Relaxed structures: HfMoSb

The amount of Re in HfMoSb was varied, by putting it in place of one Mo atom in cells of 30 and 12 atoms. In each cell the atoms and the lattice relaxed.

HfMoSb (I4/mmm), relaxed in TPSS (VASP):
{"group": "I4/mmm", "cell": {"a": 4.327, "c": 13.355}, "sites": [["Hf", "4e", 0, 0, 0.1336], ["Mo", "4c", 0, 0.5, 0], ["Sb", "4e", 0, 0, 0.3614]]}

HfMoSb (I4/mmm), relaxed in HSE06 (our DFT code):
{"group": "I4/mmm", "cell": {"a": 4.365, "c": 13.207}, "sites": [["Hf", "4e", 0, 0, 0.1316], ["Mo", "4c", 0, 0.5, 0], ["Sb", "4e", 0, 0, 0.3626]]}

Re substituting for Mo in HfMoSb (I4/mmm), 10% Re, relaxed in r2SCAN (our DFT code):
{"group": "C2/m", "cell": {"a": 13.805, "b": 13.219, "c": 9.765, "beta": 134.86}, "sites": [["Hf", "4g", 0, 0.369, 0], ["Hf", "8j", 0.0993, 0.1314, 0.3989], ["Hf", "8j", 0.1997, 0.3687, 0.8], ["Mo", "2c", 0, 0, 0.5], ["Mo", "4i", 0.0999, 0.5, 0.8993], ["Mo", "4i", 0.1005, 0, 0.9007], ["Mo", "4i", 0.2001, 0.5, 0.3012], ["Mo", "4i", 0.2003, 0, 0.2994], ["Re", "2d", 0, 0.5, 0.5], ["Sb", "4g", 0, 0.1388, 0], ["Sb", "8j", 0.0998, 0.3622, 0.401], ["Sb", "8j", 0.2003, 0.1386, 0.8001]]}

Re substituting for Mo in HfMoSb (I4/mmm), 10% Re, relaxed in PBEsol (our DFT code):
{"group": "C2/m", "cell": {"a": 13.598, "b": 13.203, "c": 9.617, "beta": 134.87}, "sites": [["Hf", "4g", 0, 0.3661, 0], ["Hf", "8j", 0.0994, 0.1344, 0.399], ["Hf", "8j", 0.1997, 0.3659, 0.7999], ["Mo", "2c", 0, 0, 0.5], ["Mo", "4i", 0.0999, 0.5, 0.8995], ["Mo", "4i", 0.1005, 0, 0.9006], ["Mo", "4i", 0.2002, 0, 0.2994], ["Mo", "4i", 0.2003, 0.5, 0.3011], ["Re", "2d", 0, 0.5, 0.5], ["Sb", "4g", 0, 0.1386, 0], ["Sb", "8j", 0.1, 0.3623, 0.4007], ["Sb", "8j", 0.2003, 0.1385, 0.8001]]}

Re substituting for Mo in HfMoSb (I4/mmm), 25% Re, relaxed in r2SCAN (our DFT code):
{"group": "C2/m", "cell": {"a": 6.173, "b": 13.169, "c": 6.179, "beta": 90.48}, "sites": [["Hf", "8j", 0.2494, 0.1315, 0.2515], ["Mo", "2a", 0, 0, 0], ["Mo", "2b", 0, 0.5, 0], ["Mo", "2d", 0, 0.5, 0.5], ["Re", "2c", 0, 0, 0.5], ["Sb", "8j", 0.2487, 0.138, 0.7497]]}

Re substituting for Mo in HfMoSb (I4/mmm), 25% Re, relaxed in PBEsol (our DFT code):
{"group": "C2/m", "cell": {"a": 6.089, "b": 13.138, "c": 6.101, "beta": 90.45}, "sites": [["Hf", "8j", 0.2494, 0.3663, 0.7516], ["Mo", "2a", 0, 0, 0], ["Mo", "2c", 0, 0, 0.5], ["Mo", "2d", 0, 0.5, 0.5], ["Re", "2b", 0, 0.5, 0], ["Sb", "8j", 0.2491, 0.362, 0.2502]]}

Re substituting for Mo in HfMoSb (I4/mmm), 25% Re, relaxed in TPSS (VASP):
{"group": "C2/m", "cell": {"a": 6.119, "b": 13.251, "c": 6.127, "beta": 90.44}, "sites": [["Hf", "8j", 0.2493, 0.3669, 0.7517], ["Mo", "2a", 0, 0, 0], ["Mo", "2c", 0, 0, 0.5], ["Mo", "2d", 0, 0.5, 0.5], ["Re", "2b", 0, 0.5, 0], ["Sb", "8j", 0.249, 0.3618, 0.2502]]}

Re substituting for Mo in HfMoSb (I4/mmm), 25% Re, relaxed in HSE06 (our DFT code):
{"group": "C2/m", "cell": {"a": 6.166, "b": 13.122, "c": 6.17, "beta": 90.51}, "sites": [["Hf", "8j", 0.2497, 0.3685, 0.751], ["Mo", "2a", 0, 0, 0], ["Mo", "2c", 0, 0, 0.5], ["Mo", "2d", 0, 0.5, 0.5], ["Re", "2b", 0, 0.5, 0], ["Sb", "8j", 0.2483, 0.3629, 0.2494]]}
